Relaxed structures: Fe4Pt2Pd2Ni

Films of Fe4Pt2Pd2Ni with (100) faces were cut to different thicknesses. Each has the bulk's composition, and bare surfaces. Indices refer to the conventional cell of the ordered crystal (C2/m). The in-plane lattice was held at the bulk's, and all atoms relaxed.

Fe4Pt2Pd2Ni (C2/m), spin-polarized, relaxed in PBEsol:
{"group": "C2/m", "cell": {"a": 11.314, "b": 3.631, "c": 6.011, "beta": 108.39}, "sites": [["Fe", "4i", 0.0551, 0.5, 0.3263], ["Fe", "4i", 0.2213, 0, 0.3341], ["Ni", "2a", 0, 0, 0], ["Pd", "4i", 0.1617, 0.5, 0.0101], ["Pt", "4i", 0.1107, 0, 0.658]]}

The (100) surface of Fe4Pt2Pd2Ni (C2/m), 5.4 Å film, spin-polarized, relaxed in r2SCAN:
9
Lattice="3.6007 0 0 0 6.1736 0 0 0 17.7521" pbc="T T F"
Fe 1.8 3.001 6.787
Pd 0 4.82 7.056
Pt 1.8 0.668 7.627
Fe 0 2.539 8.422
Ni 1.8 4.346 8.876
Fe 0 6.154 9.33
Pt 1.8 1.852 10.125
Pd 0 3.873 10.696
Fe 1.8 5.692 10.966

The (100) surface of Fe4Pt2Pd2Ni (C2/m), 5.4 Å film, spin-polarized, relaxed in PBEsol:
9
Lattice="3.6309 0 0 0 6.0111 0 0 0 17.7521" pbc="T T F"
Fe 1.815 2.931 6.818
Pd 0 4.695 7.082
Pt 1.815 0.634 7.649
Fe 0 2.458 8.418
Ni 1.815 4.232 8.876
Fe 0 6.006 9.334
Pt 1.815 1.819 10.103
Pd 0 3.77 10.67
Fe 1.815 5.533 10.934

The (100) surface of Fe4Pt2Pd2Ni (C2/m), 10.7 Å film, spin-polarized, relaxed in r2SCAN:
18
Lattice="3.6007 0 0 0 6.1736 0 0 0 23.117" pbc="T T F"
Fe 1.8 3.018 6.703
Pd 0 4.84 7
Pt 1.8 0.665 7.593
Fe 0 2.535 8.291
Ni 1.8 4.322 8.809
Fe 0 6.122 9.312
Pt 1.8 1.786 10.059
Pd 0 3.831 10.594
Fe 1.8 5.575 11.236
Fe 0 1.291 11.881
Pd 1.8 3.035 12.523
Pt 0 5.08 13.058
Fe 1.8 0.744 13.805
Ni 0 2.544 14.308
Fe 1.8 4.331 14.826
Pt 0 0.028 15.524
Pd 1.8 2.026 16.117
Fe 0 3.848 16.414

The (100) surface of Fe4Pt2Pd2Ni (C2/m), 10.7 Å film, spin-polarized, relaxed in PBEsol:
18
Lattice="3.6309 0 0 0 6.0111 0 0 0 23.117" pbc="T T F"
Fe 1.815 2.913 6.802
Pd 0 4.69 7.111
Pt 1.815 0.604 7.663
Fe 0 2.439 8.338
Ni 1.815 4.201 8.88
Fe 0 5.981 9.373
Pt 1.815 1.756 10.073
Pd 0 3.722 10.623
Fe 1.815 5.457 11.247
Fe 0 1.228 11.87
Pd 1.815 2.963 12.494
Pt 0 4.93 13.044
Fe 1.815 0.704 13.744
Ni 0 2.484 14.237
Fe 1.815 4.246 14.779
Pt 0 0.07 15.453
Pd 1.815 1.995 16.006
Fe 0 3.772 16.315

The (100) surface of Fe4Pt2Pd2Ni (C2/m), 16.1 Å film, spin-polarized, relaxed in r2SCAN:
27
Lattice="3.6007 0 0 0 6.1736 0 0 0 28.4818" pbc="T T F"
Fe 1.8 3.017 6.66
Pd 0 4.845 6.958
Pt 1.8 0.666 7.555
Fe 0 2.538 8.24
Ni 1.8 4.324 8.762
Fe 0 6.128 9.27
Pt 1.8 1.802 10.014
Pd 0 3.839 10.544
Fe 1.8 5.586 11.187
Fe 0 1.297 11.818
Pd 1.8 3.053 12.477
Pt 0 5.058 13.029
Fe 1.8 0.734 13.658
Ni 0 2.519 14.241
Fe 1.8 4.305 14.824
Pt 0 6.154 15.453
Pd 1.8 1.985 16.004
Fe 0 3.742 16.664
Fe 1.8 5.626 17.295
Pd 0 1.199 17.938
Pt 1.8 3.237 18.468
Fe 0 5.084 19.212
Ni 1.8 0.715 19.719
Fe 0 2.501 20.242
Pt 1.8 4.373 20.927
Pd 0 0.194 21.524
Fe 1.8 2.022 21.822

The (100) surface of Fe4Pt2Pd2Ni (C2/m), 16.1 Å film, spin-polarized, relaxed in PBEsol:
27
Lattice="3.6309 0 0 0 6.0111 0 0 0 28.4818" pbc="T T F"
Fe 1.815 2.924 6.793
Pd 0 4.699 7.099
Pt 1.815 0.614 7.658
Fe 0 2.444 8.33
Ni 1.815 4.204 8.872
Fe 0 5.985 9.365
Pt 1.815 1.763 10.071
Pd 0 3.725 10.618
Fe 1.815 5.46 11.241
Fe 0 1.237 11.86
Pd 1.815 2.968 12.502
Pt 0 4.91 13.053
Fe 1.815 0.69 13.652
Ni 0 2.453 14.241
Fe 1.815 4.216 14.83
Pt 0 6.007 15.429
Pd 1.815 1.938 15.98
Fe 0 3.669 16.622
Fe 1.815 5.457 17.241
Pd 0 1.181 17.864
Pt 1.815 3.143 18.411
Fe 0 4.932 19.117
Ni 1.815 0.702 19.61
Fe 0 2.462 20.151
Pt 1.815 4.292 20.823
Pd 0 0.207 21.383
Fe 1.815 1.982 21.689

The (100) surface of Fe4Pt2Pd2Ni (C2/m), 21.5 Å film, spin-polarized, relaxed in r2SCAN:
36
Lattice="3.6007 0 0 0 6.1736 0 0 0 33.8466" pbc="T T F"
Fe 1.8 3.024 6.601
Pd 0 4.849 6.901
Pt 1.8 0.673 7.498
Fe 0 2.545 8.185
Ni 1.8 4.329 8.71
Fe 0 6.134 9.214
Pt 1.8 1.805 9.959
Pd 0 3.845 10.494
Fe 1.8 5.592 11.137
Fe 0 1.304 11.763
Pd 1.8 3.06 12.426
Pt 0 5.065 12.982
Fe 1.8 0.742 13.603
Ni 0 2.524 14.19
Fe 1.8 4.311 14.775
Pt 0 6.168 15.403
Pd 1.8 1.994 15.953
Fe 0 3.752 16.616
Fe 1.8 5.633 17.23
Pd 0 1.218 17.893
Pt 1.8 3.217 18.444
Fe 0 5.074 19.072
Ni 1.8 0.687 19.656
Fe 0 2.47 20.243
Pt 1.8 4.32 20.865
Pd 0 0.152 21.421
Fe 1.8 1.908 22.084
Fe 0 3.794 22.709
Pd 1.8 5.54 23.353
Pt 0 1.406 23.887
Fe 1.8 3.252 24.633
Ni 0 5.057 25.137
Fe 1.8 0.667 25.661
Pt 0 2.539 26.349
Pd 1.8 4.536 26.945
Fe 0 0.188 27.245

The (100) surface of Fe4Pt2Pd2Ni (C2/m), 21.5 Å film, spin-polarized, relaxed in PBEsol:
36
Lattice="3.6309 0 0 0 6.0111 0 0 0 33.8466" pbc="T T F"
Fe 1.815 2.925 6.788
Pd 0 4.7 7.096
Pt 1.815 0.616 7.655
Fe 0 2.446 8.327
Ni 1.815 4.205 8.867
Fe 0 5.987 9.362
Pt 1.815 1.765 10.068
Pd 0 3.728 10.613
Fe 1.815 5.462 11.239
Fe 0 1.239 11.858
Pd 1.815 2.97 12.499
Pt 0 4.911 13.05
Fe 1.815 0.692 13.646
Ni 0 2.457 14.237
Fe 1.815 4.219 14.825
Pt 0 0.003 15.428
Pd 1.815 1.939 15.975
Fe 0 3.674 16.615
Fe 1.815 5.464 17.231
Pd 0 1.188 17.872
Pt 1.815 3.124 18.418
Fe 0 4.919 19.022
Ni 1.815 0.671 19.61
Fe 0 2.435 20.201
Pt 1.815 4.227 20.796
Pd 0 0.157 21.348
Fe 1.815 1.889 21.989
Fe 0 3.676 22.608
Pd 1.815 5.41 23.234
Pt 0 1.362 23.778
Fe 1.815 3.151 24.484
Ni 0 4.933 24.979
Fe 1.815 0.681 25.52
Pt 0 2.512 26.192
Pd 1.815 4.438 26.751
Fe 0 0.202 27.058
